Relaxed structures: Sc3Hf2N4

In Sc3Hf2N4, one N atom in 12 (next to 3 Hf and 3 Sc) was replaced by F or As. All runs used one cell of 27 atoms, in which the atoms and the lattice relaxed.

Sc3Hf2N4 (C2/m), relaxed in r2SCAN+rVV10+SOC:
{"group": "C2/m", "cell": {"a": 10.595, "b": 3.208, "c": 7.797, "beta": 120.33}, "sites": [["Hf", "4i", 0.1045, 0.5, 0.3904], ["N", "4i", 0.0979, 0.5, 0.8956], ["N", "4i", 0.1993, 0, 0.3012], ["Sc", "2a", 0, 0, 0], ["Sc", "4i", 0.2042, 0, 0.8067]]}

Sc3Hf2N4 (C2/m), relaxed in HSE06:
{"group": "C2/m", "cell": {"a": 10.627, "b": 3.207, "c": 7.817, "beta": 120.49}, "sites": [["Hf", "4i", 0.1055, 0.5, 0.3907], ["N", "4i", 0.0977, 0.5, 0.8957], ["N", "4i", 0.2001, 0, 0.2991], ["Sc", "2a", 0, 0, 0], ["Sc", "4i", 0.2053, 0, 0.8073]]}

F substituting for N (next to 3 Hf and 3 Sc) in Sc3Hf2N4 (C2/m), 1 in 12, relaxed in r2SCAN:
27
Lattice="-5.3327 -4.8276 0.0196 -5.3327 4.8276 0.0196 3.9903 0 -6.7726" pbc="T T T"
Sc -1.336 -1.622 -6.737
Sc -1.336 1.622 -6.737
N -2.781 -3.231 -6.038
N -2.837 0 -6.027
N -2.781 3.231 -6.038
Sc -4.226 -1.703 -5.478
Sc -4.226 1.703 -5.478
Sc 1.037 0 -5.434
F -5.599 0 -4.835
N -0.39 -1.634 -4.725
N -0.39 1.634 -4.725
Hf -1.787 0 -4.11
Hf -1.907 -3.149 -4.047
Hf -1.907 3.149 -4.047
Hf -4.903 -3.206 -2.629
Hf -4.903 3.206 -2.629
Hf -4.855 0 -2.509
N -6.263 -1.605 -2.028
N -0.926 0 -2.023
N -6.263 1.605 -2.028
Sc -2.388 -1.611 -1.323
Sc -7.722 0 -1.285
Sc -2.388 1.611 -1.323
N -3.889 -3.228 -0.656
N -3.896 0 -0.681
N -3.889 3.228 -0.656
Sc -0.034 0 -0.079

F substituting for N (next to 3 Hf and 3 Sc) in Sc3Hf2N4 (C2/m), 1 in 12, relaxed in PBEsol:
27
Lattice="-5.2828 -4.79 0.0075 -5.2828 4.79 0.0075 3.9377 0 -6.7373" pbc="T T T"
Sc -1.339 -1.609 -6.717
Sc -1.339 1.609 -6.717
N -2.772 -3.208 -6.024
N -2.83 0 -6.01
N -2.772 3.208 -6.024
Sc -4.205 -1.69 -5.474
Sc -4.205 1.69 -5.474
Sc 1.007 0 -5.427
F -5.579 0 -4.817
N -0.397 -1.619 -4.707
N -0.397 1.619 -4.707
Hf -1.778 0 -4.101
Hf -1.887 -3.123 -4.042
Hf -1.887 3.123 -4.042
Hf -4.859 -3.183 -2.629
Hf -4.859 3.183 -2.629
Hf -4.818 0 -2.515
N -6.213 -1.594 -2.03
N -0.93 0 -2.02
N -6.213 1.594 -2.03
Sc -2.361 -1.599 -1.304
Sc -7.648 0 -1.281
Sc -2.361 1.599 -1.304
N -3.847 -3.201 -0.668
N -3.854 0 -0.689
N -3.847 3.201 -0.668
Sc -0.032 0 -0.079

F substituting for N (next to 3 Hf and 3 Sc) in Sc3Hf2N4 (C2/m), 1 in 12, relaxed in r2SCAN+rVV10+SOC:
27
Lattice="-5.3174 -4.8135 0.0182 -5.3174 4.8135 0.0182 3.9772 0 -6.7534" pbc="T T T"
Sc -1.334 -1.617 -6.72
Sc -1.334 1.617 -6.72
N -2.775 -3.222 -6.024
N -2.83 0 -6.013
N -2.775 3.222 -6.024
Sc -4.215 -1.695 -5.459
Sc -4.215 1.695 -5.459
Sc 1.033 0 -5.417
F -5.591 0 -4.822
N -0.391 -1.629 -4.712
N -0.391 1.629 -4.712
Hf -1.787 0 -4.098
Hf -1.901 -3.143 -4.037
Hf -1.901 3.143 -4.037
Hf -4.886 -3.197 -2.625
Hf -4.886 3.197 -2.625
Hf -4.84 0 -2.509
N -6.246 -1.601 -2.023
N -0.926 0 -2.019
N -6.246 1.601 -2.023
Sc -2.382 -1.607 -1.321
Sc -7.702 0 -1.287
Sc -2.382 1.607 -1.321
N -3.878 -3.219 -0.656
N -3.884 0 -0.68
N -3.878 3.219 -0.656
Sc -0.033 0 -0.077

F substituting for N (next to 3 Hf and 3 Sc) in Sc3Hf2N4 (C2/m), 1 in 12, relaxed in HSE06:
27
Lattice="-5.3258 -4.8208 0.023 -5.3258 4.8208 0.023 3.9896 0 -6.7709" pbc="T T T"
Sc -1.331 -1.617 -6.734
Sc -1.331 1.617 -6.734
N -2.774 -3.227 -6.03
N -2.831 0 -6.024
N -2.774 3.227 -6.03
Sc -4.218 -1.704 -5.483
Sc -4.218 1.704 -5.483
Sc 1.035 0 -5.435
F -5.578 0 -4.836
N -0.375 -1.634 -4.73
N -0.375 1.634 -4.73
Hf -1.775 0 -4.107
Hf -1.896 -3.141 -4.043
Hf -1.896 3.141 -4.043
Hf -4.904 -3.198 -2.62
Hf -4.904 3.198 -2.62
Hf -4.844 0 -2.502
N -6.267 -1.606 -2.013
N -0.93 0 -2.013
N -6.267 1.606 -2.013
Sc -2.383 -1.608 -1.322
Sc -7.703 0 -1.279
Sc -2.383 1.608 -1.322
N -3.889 0 -0.671
N -3.886 -3.225 -0.645
N -3.886 3.225 -0.645
Sc -0.034 0 -0.086

As substituting for N (next to 3 Hf and 3 Sc) in Sc3Hf2N4 (C2/m), 1 in 12, relaxed in r2SCAN:
27
Lattice="-5.3612 -4.9249 0.0147 -5.3612 4.9249 0.0147 4.0054 0 -6.9084" pbc="T T T"
Sc -1.359 -1.657 -6.861
Sc -1.359 1.657 -6.861
N -2.814 -3.305 -6.205
N -2.789 0 -6.21
N -2.814 3.305 -6.205
Sc -4.236 -1.8 -5.672
Sc -4.236 1.8 -5.672
Sc 1.053 0 -5.547
N -0.439 -1.604 -4.802
As -5.665 0 -4.799
N -0.439 1.604 -4.802
Hf -1.889 -3.127 -4.15
Hf -1.826 0 -4.231
Hf -1.889 3.127 -4.15
Hf -4.94 -3.295 -2.676
Hf -4.94 3.295 -2.676
Hf -4.941 0 -2.434
N -0.924 0 -2.109
N -6.288 -1.656 -2.039
N -6.288 1.656 -2.039
Sc -2.394 -1.626 -1.333
Sc -7.789 0 -1.277
Sc -2.394 1.626 -1.333
N -3.887 -3.245 -0.752
N -3.887 3.245 -0.752
N -3.872 0 -0.631
Sc -0.07 0 -0.115

As substituting for N (next to 3 Hf and 3 Sc) in Sc3Hf2N4 (C2/m), 1 in 12, relaxed in PBEsol:
27
Lattice="-5.3152 -4.8849 0.0099 -5.3152 4.8849 0.0099 3.965 0 -6.8703" pbc="T T T"
Sc -1.352 -1.643 -6.831
Sc -1.352 1.643 -6.831
N -2.794 -3.284 -6.175
N -2.779 0 -6.18
N -2.794 3.284 -6.175
Sc -4.204 -1.788 -5.657
Sc -4.204 1.788 -5.657
Sc 1.038 0 -5.529
N -0.434 -1.593 -4.777
As -5.608 0 -4.785
N -0.434 1.593 -4.777
Hf -1.818 0 -4.214
Hf -1.875 -3.105 -4.134
Hf -1.875 3.105 -4.134
Hf -4.903 -3.264 -2.665
Hf -4.903 3.264 -2.665
Hf -4.9 0 -2.425
N -0.929 0 -2.103
N -6.25 -1.644 -2.035
N -6.25 1.644 -2.035
Sc -2.375 -1.611 -1.316
Sc -7.718 0 -1.27
Sc -2.375 1.611 -1.316
N -3.852 -3.221 -0.747
N -3.852 3.221 -0.747
N -3.835 0 -0.626
Sc -0.063 0 -0.119

As substituting for N (next to 3 Hf and 3 Sc) in Sc3Hf2N4 (C2/m), 1 in 12, relaxed in r2SCAN+rVV10+SOC:
27
Lattice="-5.3455 -4.91 0.0129 -5.3455 4.91 0.0129 3.9914 0 -6.8883" pbc="T T T"
Sc -1.357 -1.652 -6.842
Sc -1.357 1.652 -6.842
N -2.807 -3.297 -6.19
N -2.785 0 -6.194
N -2.807 3.297 -6.19
Sc -4.224 -1.794 -5.656
Sc -4.224 1.794 -5.656
Sc 1.051 0 -5.528
N -0.439 -1.599 -4.788
As -5.65 0 -4.788
N -0.439 1.599 -4.788
Hf -1.827 0 -4.216
Hf -1.888 -3.12 -4.137
Hf -1.888 3.12 -4.137
Hf -4.924 -3.284 -2.673
Hf -4.924 3.284 -2.673
Hf -4.923 0 -2.432
N -0.924 0 -2.106
N -6.271 -1.65 -2.035
N -6.271 1.65 -2.035
Sc -2.389 -1.62 -1.333
Sc -7.767 0 -1.28
Sc -2.389 1.62 -1.333
N -3.876 -3.236 -0.75
N -3.876 3.236 -0.75
N -3.861 0 -0.629
Sc -0.068 0 -0.117

As substituting for N (next to 3 Hf and 3 Sc) in Sc3Hf2N4 (C2/m), 1 in 12, relaxed in HSE06:
27
Lattice="-5.3588 -4.9145 0.018 -5.3588 4.9145 0.018 4.0079 0 -6.8981" pbc="T T T"
Sc -1.356 -1.652 -6.846
Sc -1.356 1.652 -6.846
N -2.812 -3.298 -6.197
N -2.78 0 -6.202
N -2.812 3.298 -6.197
Sc -4.235 -1.803 -5.66
Sc -4.235 1.803 -5.66
Sc 1.05 0 -5.54
N -0.427 -1.6 -4.803
As -5.645 0 -4.798
N -0.427 1.6 -4.803
Hf -1.815 0 -4.223
Hf -1.878 -3.128 -4.139
Hf -1.878 3.128 -4.139
Hf -4.939 -3.291 -2.669
Hf -4.939 3.291 -2.669
Hf -4.946 0 -2.428
N -0.937 0 -2.094
N -6.294 -1.649 -2.021
N -6.294 1.649 -2.021
Sc -2.385 -1.623 -1.327
Sc -7.782 0 -1.26
Sc -2.385 1.623 -1.327
N -3.884 -3.236 -0.747
N -3.884 3.236 -0.747
N -3.87 0 -0.63
Sc -0.073 0 -0.112
